Orthorhombic Mo2WO9 from first principles

This crystal was built from WO3 (P6/mmm) by replacing 66.7% of the W by Mo in an ordered pattern.

The geometry is from PBEsol (our DFT code, 420 eV cutoff) under symmetry constraints. Single-point runs followed with PBEsol+U (VASP; U = 4.38 eV on Mo d). Values from the machine-learned potential SevenNet-l3i5 follow a separate relaxation.

Computing times, on virtual CPUs of a shared Intel Xeon (Granite Rapids) server
Method | k-points | One run
PBEsol (our DFT code) | 5×5×8 | 78 s on 1 CPU
PBEsol+U (VASP) | 5×5×8 | not given
SevenNet-l3i5 | n/a | under 1 s on 1 CPU
One run is the wall time to compute the 12-atom cell from scratch, at fixed geometry with those k-points, plus any analysis of its bands, orbitals and charges, which differs between methods.

A machine-learned potential finds that this structure, once disturbed, distorts and gains at least 42 meV per atom. The density of states is a broadened average over interpolated bands, and can be 20% or more from the value at the Fermi level itself. The orbitals' densities at the program's own Fermi level add up to more than the PBEsol density of states. Two such values in three are over 10% too low, and some by half. Spin-orbit coupling is left out of the properties listed below, though the crystal holds W.

data_Mo2WO9
_symmetry_space_group_name_H-M 'Cmmm'
_symmetry_Int_Tables_number 65
_cell_length_a 7.373
_cell_length_b 12.793
_cell_length_c 3.793
_cell_angle_alpha 90
_cell_angle_beta 90
_cell_angle_gamma 90
loop_
_atom_site_label
_atom_site_fract_x
_atom_site_fract_y
_atom_site_fract_z
O1 0.322 0.1076 0
O2 0 0.2156 0
O3 0 0.5 0.5
O4 0.25 0.25 0.5
Mo1 0.25 0.25 0
W1 0 0.5 0

At 0 K, PBEsol finds it unstable, with imaginary vibration at the zone centre (down to 393i cm⁻¹).

Property | Method and value
Band gap (eV) | PBEsol gives 0.00, PBEsol+U gives 0.33
Formation energy (eV/atom) | PBEsol gives −1.993
Volume per atom (Å³) | PBEsol gives 14.91, SevenNet-l3i5 gives 15.58
Bulk modulus (GPa) | PBEsol gives 176, SevenNet-l3i5 gives 149
Density of states within 0.4 eV of E_F (states/eV per atom) | PBEsol gives 0.09
Shear modulus (GPa) | PBEsol gives 110, SevenNet-l3i5 gives 94

It has no band gap in PBEsol, and the states at the Fermi level are mainly O p and Mo d.